Monoclinic Ta4GeSi7 from first principles

Ta4GeSi7 was derived from Ti4GeSi7 (C2; itself made from TiSi2 by substitution) by replacing Ti by Ta.

How was it computed?
PBEsol: plane-wave DFT (GPAW), gave the structure
MACE-MPA-0: machine-learned potential, relaxed for itself

Computing times, on virtual CPUs of a shared server
Method | k-points | One run
PBEsol (GPAW) | 7×7×4 | 1.8 min on 8 CPUs
r2SCAN (VASP) | 7×7×4 | not given
MACE-MPA-0 | n/a | under 1 s on 1 CPU
One run is the wall time to compute the 12-atom cell from scratch, at fixed geometry with those k-points, plus any analysis of its bands, orbitals and charges, which differs between methods.

The density of states is a broadened average over interpolated bands, and can be 20% or more from the value at the Fermi level itself.

What does the calculation predict?
Method | Formation energy (eV/atom) | Volume per atom (Å³) | Bulk modulus (GPa) | Density of states within 0.4 eV of E_F (states/eV per atom)
PBEsol | −0.499 | 14.61 | n/a | 0.33
MACE-MPA-0 | −0.428 | 14.71 | 221 | n/a

It has no band gap in PBEsol, and the states at the Fermi level are mainly Ta d.

What is known of its stability?
At 0 K, MACE-MPA-0 finds no imaginary vibration in a supercell of 48 atoms.

Where are the atoms?
The crystal is monoclinic (C2). Its primitive cell in POSCAR format:
Ta4GeSi7
1.0
2.3928 -4.2108 -0.0004
2.3928 4.2108 -0.0004
-0.0012 0 8.703
Si Ta Ge
7 4 1
Direct
0.8484 0.6531 0.2504
0.149 0.3418 0.2532
0.8472 0.1528 0.5
0.1517 0.8483 0.5
0.3469 0.1516 0.7496
0.6582 0.851 0.7468
0.6547 0.3453 0
0.5005 0.0024 0.2521
0.001 0.999 0
0.9976 0.4995 0.7479
0.4999 0.5001 0.5
0.3449 0.6551 0